Crystal record: Co2InVO6 (Cmcm)

The starting structure is that of Mg2BiVO6 (Cmcm), with Mg replaced by Co, and Bi replaced by In.

VASP relaxed the atoms and the lattice in PBE+U, with PBE PAW potentials (O, V_pv, Co, In_d), a 520 eV cutoff, Gaussian smearing of 0.05 eV, U = 3.25 eV on V d, U = 3.32 eV on Co d and 4×4×4 k-points along the computed cell's own vectors. r2SCAN was run once at that geometry, with no U, from the same starting spins. The spins are collinear and spin–orbit coupling is left out, so no moment has an orbital part. An atom's moment is the part within a sphere round it, so the atoms' moments needn't add up to the cell's. In a test, such moments on V to Ni lay typically 0.2 to 0.4 μB from measured ordered moments. In a test, a search of spin orders like the one below ended with antiparallel spins for three in four known antiferromagnets, and with parallel ones for seven in eight ferromagnets.

Computing times, on virtual CPUs of a shared server
Method | k-points | Work | Runs | Total CPU time
PBE+U (VASP) | 4×4×4 | 1 cell of 20 atoms, relaxed | 25 | 21 h
r2SCAN (VASP) | 4×4×4 | 1 cell of 20 atoms, fixed geometry | 1 | 65 min
A total includes any relaxation, mostly from another method's geometry, and further runs for band edges, spin states, other properties or references, whose cells and meshes can differ.

The PBE+U formation energy is against the pure elements, each relaxed by the same method but with no U on V or Co. It includes the fitted corrections of Wang et al. (2021) that the Materials Project uses: −0.687 eV for each O, −1.700 eV for each V and −1.638 eV for each Co. In a test on known compounds, such values lay typically 0.05 eV per atom from measured enthalpies, and over 0.18 in one case of ten. It doesn't show whether the crystal is stable against other compounds.

The crystal is orthorhombic (Cmcm). Its 20-atom cell in JSON:
{"lattice_angstrom": [[4.0576, -6.2053, 0.0], [4.0576, 6.2053, 0.0], [0.0, 0.0, 5.5997]], "species": ["O", "O", "O", "O", "O", "O", "O", "O", "O", "O", "O", "O", "V", "V", "Co", "Co", "Co", "Co", "In", "In"], "fractional": [[0.3913, 0.9542, 0.25], [0.6087, 0.0458, 0.75], [0.9542, 0.3913, 0.75], [0.0458, 0.6087, 0.25], [0.6215, 0.3785, 0.4869], [0.3785, 0.6215, 0.9869], [0.3785, 0.6215, 0.5131], [0.6215, 0.3785, 0.0131], [0.1794, 0.1794, 0.0], [0.8206, 0.8206, 0.5], [0.1794, 0.1794, 0.5], [0.8206, 0.8206, 0.0], [0.298, 0.702, 0.25], [0.702, 0.298, 0.75], [0.4043, 0.2238, 0.25], [0.5957, 0.7762, 0.75], [0.7762, 0.5957, 0.25], [0.2238, 0.4043, 0.75], [0.0564, 0.9436, 0.75], [0.9436, 0.0564, 0.25]]}

Spin moments in μB, in the same order of atoms:
PBE+U: 0.02 −0.02 −0.02 0.02 0.04 −0.04 −0.04 0.04 0.00 0.00 0.00 0.00 −0.02 0.02 2.71 −2.71 2.71 −2.71 0.02 −0.02
r2SCAN: 0.04 −0.04 −0.04 0.04 0.06 −0.06 −0.06 0.06 0.00 0.00 0.00 0.00 −0.02 0.02 2.67 −2.67 2.67 −2.67 0.02 −0.02

Property | Method and value
Net spin moment of the 20-atom cell | PBE+U gives 0.00 μB, r2SCAN gives 0.00 μB
Formation energy | PBE+U gives −1.718 eV/atom
Volume | PBE+U gives 14.10 Å³ per atom

In PBE+U the state given has antiparallel spins that cancel, and a gap at the computed k-points. Its spins started with sizes of 4 μB on Co. The crystal was first relaxed from a start with parallel spins, and two other patterns of signs were then tried at that geometry. The lower lay 17 meV per atom of Co below the first state, so it was relaxed in its turn and is the one given. The first had parallel spins, with a net moment of 12.00 μB for this cell. An order that wasn't tried may lie lower. The same was done from low starting moments on Co, which ended 125 meV per atom higher, with up to 1.0 μB on Co. The relaxation kept the symmetry of the atoms and their starting spins. Any distortions of under 0.02 Å were then averaged out.